Relaxed structures: CuBiSCl2

In CuBiSCl2, every S atom was replaced by O, Se or Te. Each began in the structure of CuBiSCl2, and the atoms and the lattice relaxed within its symmetry.

CuBiSCl2 (Cmcm), relaxed in vdW-DF-cx (Quantum ESPRESSO):
{"group": "Cmcm", "cell": {"a": 4.004, "b": 12.416, "c": 8.434}, "sites": [["Bi", "4c", 0, 0.2895, 0.25], ["Cl", "8f", 0, 0.3535, 0.5639], ["Cu", "4a", 0, 0, 0], ["S", "4c", 0, 0.0644, 0.75]]}

CuBiSCl2 (Cmcm), relaxed in optB88-vdW (CP2K):
{"group": "Cmcm", "cell": {"a": 4.098, "b": 12.828, "c": 8.545}, "sites": [["Bi", "4c", 0, 0.2937, 0.25], ["Cl", "8f", 0, 0.3528, 0.564], ["Cu", "4a", 0, 0, 0], ["S", "4c", 0, 0.0646, 0.75]]}

CuBiOCl2 (Cmcm), unstable to distortion according to a learned potential, relaxed in rev-vdW-DF2 (VASP):
{"group": "Cmcm", "cell": {"a": 3.596, "b": 12.184, "c": 8.623}, "sites": [["Bi", "4c", 0, 0.3093, 0.25], ["Cl", "8f", 0, 0.3684, 0.5626], ["Cu", "4a", 0, 0, 0], ["O", "4c", 0, 0.0856, 0.75]]}

CuBiSeCl2 (Cmcm), unstable to distortion according to a learned potential, relaxed in r2SCAN+D3(BJ) (VASP):
{"group": "Cmcm", "cell": {"a": 4.102, "b": 12.713, "c": 8.683}, "sites": [["Bi", "4c", 0, 0.2857, 0.25], ["Cl", "8f", 0, 0.3507, 0.5594], ["Cu", "4a", 0, 0, 0], ["Se", "4c", 0, 0.0654, 0.75]]}

CuBiSeCl2 (Cmcm), unstable to distortion according to a learned potential, relaxed in rev-vdW-DF2 (VASP):
{"group": "Cmcm", "cell": {"a": 4.122, "b": 12.868, "c": 8.692}, "sites": [["Bi", "4c", 0, 0.2832, 0.25], ["Cl", "8f", 0, 0.3496, 0.561], ["Cu", "4a", 0, 0, 0], ["Se", "4c", 0, 0.067, 0.75]]}

CuBiSeCl2 (Cmcm), unstable to distortion according to a learned potential, relaxed in optB88-vdW (CP2K):
{"group": "Cmcm", "cell": {"a": 4.184, "b": 13.035, "c": 8.77}, "sites": [["Bi", "4c", 0, 0.285, 0.25], ["Cl", "8f", 0, 0.3499, 0.5607], ["Cu", "4a", 0, 0, 0], ["Se", "4c", 0, 0.0671, 0.75]]}

CuBiTeCl2 (Cmcm), unstable to distortion according to a learned potential, relaxed in rev-vdW-DF2 (VASP):
{"group": "Cmcm", "cell": {"a": 4.257, "b": 13.423, "c": 8.974}, "sites": [["Bi", "4c", 0, 0.2716, 0.25], ["Cl", "8f", 0, 0.3426, 0.5592], ["Cu", "4a", 0, 0, 0], ["Te", "4c", 0, 0.0718, 0.75]]}

CuBiTeCl2 (Cmcm), unstable to distortion according to a learned potential, relaxed in vdW-DF-cx (Quantum ESPRESSO):
{"group": "Cmcm", "cell": {"a": 4.206, "b": 12.982, "c": 9.022}, "sites": [["Bi", "4c", 0, 0.266, 0.25], ["Cl", "8f", 0, 0.3457, 0.5583], ["Cu", "4a", 0, 0, 0], ["Te", "4c", 0, 0.0724, 0.75]]}

CuBiTeCl2 (Cmcm), unstable to distortion according to a learned potential, relaxed in optB88-vdW (CP2K):
{"group": "Cmcm", "cell": {"a": 4.327, "b": 13.616, "c": 9.061}, "sites": [["Bi", "4c", 0, 0.2726, 0.25], ["Cl", "8f", 0, 0.3425, 0.5587], ["Cu", "4a", 0, 0, 0], ["Te", "4c", 0, 0.0727, 0.75]]}

CuBiSeCl2 (Cmcm), held on the lattice of CuBiSCl2, relaxed in r2SCAN+D3(BJ) (VASP):
{"group": "Cmcm", "cell": {"a": 4.011, "b": 12.553, "c": 8.473}, "sites": [["Bi", "4c", 0, 0.2802, 0.25], ["Cl", "8f", 0, 0.352, 0.562], ["Cu", "4a", 0, 0, 0], ["Se", "4c", 0, 0.0677, 0.75]]}

CuBiSeCl2 (Cmcm), held on the lattice of CuBiSCl2, relaxed in rev-vdW-DF2 (VASP):
{"group": "Cmcm", "cell": {"a": 4.038, "b": 12.659, "c": 8.478}, "sites": [["Bi", "4c", 0, 0.2776, 0.25], ["Cl", "8f", 0, 0.3517, 0.563], ["Cu", "4a", 0, 0, 0], ["Se", "4c", 0, 0.0695, 0.75]]}

CuBiSeCl2 (Cmcm), held on the lattice of CuBiSCl2, relaxed in optB88-vdW (CP2K):
{"group": "Cmcm", "cell": {"a": 4.098, "b": 12.828, "c": 8.545}, "sites": [["Bi", "4c", 0, 0.2792, 0.25], ["Cl", "8f", 0, 0.3518, 0.563], ["Cu", "4a", 0, 0, 0], ["Se", "4c", 0, 0.0698, 0.75]]}
